Hexagonal CdSnS2 from first principles

The starting structure is that of InSe (P6_3/mmc), with In replaced by equal parts of Cd and Sn and Se replaced by S in one ordered arrangement.

Method
Structure relaxed by HSE06 in our DFT code. Also run on that structure: r2SCAN+SOC (our DFT code). Relaxed separately: r2SCAN (our DFT code) and the machine-learned potential PET-MAD-S 1.6.

Computing times, on virtual CPUs of a shared AMD EPYC server
Method | k-points | One run
HSE06 (our DFT code) | 8×8×2 | 46 s on 4 CPUs
r2SCAN (our DFT code) | 8×8×2 | 41 s on 1 CPU
mBEEF (VASP) | 8×8×2 | not given
r2SCAN+SOC (our DFT code) | 8×8×2 | 42 s on 2 CPUs
HISS (our DFT code) | 4×4×1 | 42 s on 1 CPU
PET-MAD-S 1.6 | n/a | under 1 s on 1 CPU
One run is the wall time to compute the 8-atom cell from scratch, at fixed geometry with those k-points, plus any analysis of its bands, orbitals and charges, which differs between methods. Semilocal runs correct the energies, forces and stresses of HISS (our DFT code) for a coarse k-mesh, and a single run's time leaves them out.

The formation energy's elemental references include the S8 molecule.

Structure
The crystal is hexagonal (P63mc). Its primitive cell in POSCAR format:
CdSnS2
1.0
4.04 0 0
-2.02 3.4987 0
0 0 15.1187
S Cd Sn
4 2 2
Direct
0.3333 0.6667 0.5793
0.6667 0.3333 0.0793
0.6667 0.3333 0.3431
0.3333 0.6667 0.8431
0.3333 0.6667 0.4065
0.6667 0.3333 0.9065
0.6667 0.3333 0.6711
0.3333 0.6667 0.1711

Cd has 4 S at 2.52 to 2.61 Å; Sn has 3 S at 2.71 Å.

Properties
Band gap (eV): HSE06 gives 1.56, r2SCAN gives 1.15, r2SCAN+SOC gives 1.16
Formation energy (eV/atom): HSE06 gives −0.481, r2SCAN gives −0.536, PET-MAD-S 1.6 gives −0.542
Volume per atom (Å³): HSE06 gives 26.71, r2SCAN gives 26.66, PET-MAD-S 1.6 gives 26.55
Bulk modulus (GPa): PET-MAD-S 1.6 gives 33
Harmonic-mean electron mass (m_e): r2SCAN gives 0.354, r2SCAN+SOC gives 0.356
Harmonic-mean hole mass (m_e): r2SCAN+SOC gives 0.99
Shear modulus (GPa): PET-MAD-S 1.6 gives 9

In HSE06 the gap is indirect. PBEsol in our DFT code disagrees on the band gap, giving 0.73 eV.

Stability
At 0 K, PBEsol in our DFT code finds no imaginary vibration at the zone centre.